Relaxed structures: Zr5CuSn3

A uniaxial stress strained Zr5CuSn3 along [0001]. Positive strain is tensile. Indices refer to the conventional cell of the ordered crystal (P63/mcm). The atoms and the rest of the lattice relaxed, so that the only stress is the imposed one.

Zr5CuSn3 (P63/mcm), relaxed in r2SCAN (VASP):
{"group": "P6_3/mcm", "cell": {"a": 8.647, "c": 5.879}, "sites": [["Cu", "2b", 0, 0, 0], ["Sn", "6g", 0, 0.3867, 0.75], ["Zr", "4d", "1/3", "2/3", 0], ["Zr", "6g", 0, 0.2616, 0.25]]}

Zr5CuSn3 (P63/mcm), -1.5% uniaxial strain along [0001], relaxed in r2SCAN (VASP):
{"group": "P6_3/mcm", "cell": {"a": 8.672, "c": 5.79}, "sites": [["Cu", "2b", 0, 0, 0], ["Sn", "6g", 0, 0.3863, 0.75], ["Zr", "4d", "1/3", "2/3", 0], ["Zr", "6g", 0, 0.2619, 0.25]]}

Zr5CuSn3 (P63/mcm), -1.5% uniaxial strain along [0001], relaxed in PBEsol (VASP):
{"group": "P6_3/mcm", "cell": {"a": 8.595, "c": 5.726}, "sites": [["Cu", "2b", 0, 0, 0], ["Sn", "6g", 0, 0.3855, 0.75], ["Zr", "4d", "1/3", "2/3", 0], ["Zr", "6g", 0, 0.2635, 0.25]]}

Zr5CuSn3 (P63/mcm), +1.5% uniaxial strain along [0001], relaxed in r2SCAN (VASP):
{"group": "P6_3/mcm", "cell": {"a": 8.623, "c": 5.966}, "sites": [["Cu", "2b", 0, 0, 0], ["Sn", "6g", 0, 0.3871, 0.75], ["Zr", "4d", "1/3", "2/3", 0], ["Zr", "6g", 0, 0.2612, 0.25]]}

Zr5CuSn3 (P63/mcm), +1.5% uniaxial strain along [0001], relaxed in PBEsol (VASP):
{"group": "P6_3/mcm", "cell": {"a": 8.546, "c": 5.9}, "sites": [["Cu", "2b", 0, 0, 0], ["Sn", "6g", 0, 0.3863, 0.75], ["Zr", "4d", "1/3", "2/3", 0], ["Zr", "6g", 0, 0.2628, 0.25]]}

Zr5CuSn3 (P63/mcm), +3% uniaxial strain along [0001], relaxed in r2SCAN (VASP):
{"group": "P6_3/mcm", "cell": {"a": 8.6, "c": 6.055}, "sites": [["Cu", "2b", 0, 0, 0], ["Sn", "6g", 0, 0.3876, 0.75], ["Zr", "4d", "1/3", "2/3", 0], ["Zr", "6g", 0, 0.2608, 0.25]]}

Zr5CuSn3 (P63/mcm), +3% uniaxial strain along [0001], relaxed in PBEsol (VASP):
{"group": "P6_3/mcm", "cell": {"a": 8.523, "c": 5.987}, "sites": [["Cu", "2b", 0, 0, 0], ["Sn", "6g", 0, 0.3868, 0.75], ["Zr", "4d", "1/3", "2/3", 0], ["Zr", "6g", 0, 0.2623, 0.25]]}

Zr5CuSn3 (P63/mcm), +3% uniaxial strain along [0001], other dimensions held, relaxed in r2SCAN (VASP):
{"group": "P6_3/mcm", "cell": {"a": 8.648, "c": 6.055}, "sites": [["Cu", "2b", 0, 0, 0], ["Sn", "6g", 0, 0.3876, 0.75], ["Zr", "4d", "1/3", "2/3", 0], ["Zr", "6g", 0, 0.2605, 0.25]]}

Zr5CuSn3 (P63/mcm), +3% uniaxial strain along [0001], other dimensions held, relaxed in PBEsol (VASP):
{"group": "P6_3/mcm", "cell": {"a": 8.57, "c": 5.987}, "sites": [["Cu", "2b", 0, 0, 0], ["Sn", "6g", 0, 0.3869, 0.75], ["Zr", "4d", "1/3", "2/3", 0], ["Zr", "6g", 0, 0.2621, 0.25]]}
